Relaxed structures: WMoAl10

The amount of Zn in WMoAl10 was varied, by putting it in place of one Al atom (site 1 of 5) in cells of 36 and 12 atoms. In each cell the atoms and the lattice relaxed.

Zn substituting for Al (site 1 of 5) in WMoAl10 (P312), 3.33% Zn, relaxed in PBEsol (VASP):
{"group": "R32", "cell": {"a": 8.446, "c": 26.465}, "sites": [["Al", "3b", 0, 0, 0.5], ["Al", "6c", 0, 0, 0.1659], ["Al", "6c", 0, 0, 0.3332], ["Al", "9d", 0, 0.3302, 0], ["Al", "9e", 0, 0.667, 0.5], ["Al", "18f", 0.1084, 0.5525, 0.0831], ["Al", "18f", 0.1087, 0.5547, 0.4166], ["Al", "18f", 0.1101, 0.5556, 0.749], ["Mo", "9d", 0, 0.6615, 0], ["W", "9e", 0, 0.3333, 0.5], ["Zn", "3a", 0, 0, 0]]}

Zn substituting for Al (site 1 of 5) in WMoAl10 (P312), 3.33% Zn, relaxed in PBE (CP2K):
{"group": "R32", "cell": {"a": 8.498, "c": 26.613}, "sites": [["Al", "3b", 0, 0, 0.5], ["Al", "6c", 0, 0, 0.1659], ["Al", "6c", 0, 0, 0.3332], ["Al", "9d", 0, 0.3307, 0], ["Al", "9e", 0, 0.6669, 0.5], ["Al", "18f", 0.1085, 0.5525, 0.0831], ["Al", "18f", 0.1087, 0.5547, 0.4166], ["Al", "18f", 0.11, 0.5554, 0.7492], ["Mo", "9d", 0, 0.6612, 0], ["W", "9e", 0, 0.3333, 0.5], ["Zn", "3a", 0, 0, 0]]}

Zn substituting for Al (site 1 of 5) in WMoAl10 (P312), 10% Zn, relaxed in PBEsol (VASP):
12
Lattice="4.882 0 0 -2.441 4.228 0 0 0 8.7825" pbc="T T T"
Al 0 0 0
Al 2.441 1.409 0
W 0 2.819 0
Al -0.811 1.416 2.223
Al 1.62 2.818 2.223
Al -0.809 4.222 2.223
Zn 0 0 4.391
Mo 2.441 1.409 4.391
Al 0 2.819 4.391
Al 0.811 1.416 6.559
Al -1.62 2.818 6.559
Al 0.809 4.222 6.559

Zn substituting for Al (site 1 of 5) in WMoAl10 (P312), 10% Zn, relaxed in PBE (ABINIT):
12
Lattice="4.9215 0 0 -2.4607 4.2621 0 0 0 8.8385" pbc="T T T"
Al 0 0 0
Al 2.461 1.421 0
W 0 2.841 0
Al -0.82 1.43 2.234
Al 1.632 2.837 2.234
Al -0.812 4.257 2.234
Zn 0 0 4.419
Mo 2.461 1.421 4.419
Al 0 2.841 4.419
Al 0.82 1.43 6.604
Al -1.632 2.837 6.604
Al 0.812 4.257 6.604
